Relaxed structures: LaHgGa

In LaHgGa, every Hg atom was replaced by Mg, Zn, Cd or In. Each began in the structure of LaHgGa, and the atoms and the lattice relaxed within its symmetry.

LaMgGa (P-6m2), unstable to distortion according to a learned potential, relaxed in PBEsol (Quantum ESPRESSO):
{"group": "P-6m2", "cell": {"a": 4.802, "c": 3.721}, "sites": [["Ga", "1f", "2/3", "1/3", 0.5], ["La", "1a", 0, 0, 0], ["Mg", "1d", "1/3", "2/3", 0.5]]}

LaInGa (P-6m2), held on the lattice of LaHgGa, relaxed in PBEsol (Quantum ESPRESSO):
{"group": "P-6m2", "cell": {"a": 4.682, "c": 3.835}, "sites": [["Ga", "1f", "2/3", "1/3", 0.5], ["In", "1d", "1/3", "2/3", 0.5], ["La", "1a", 0, 0, 0]]}
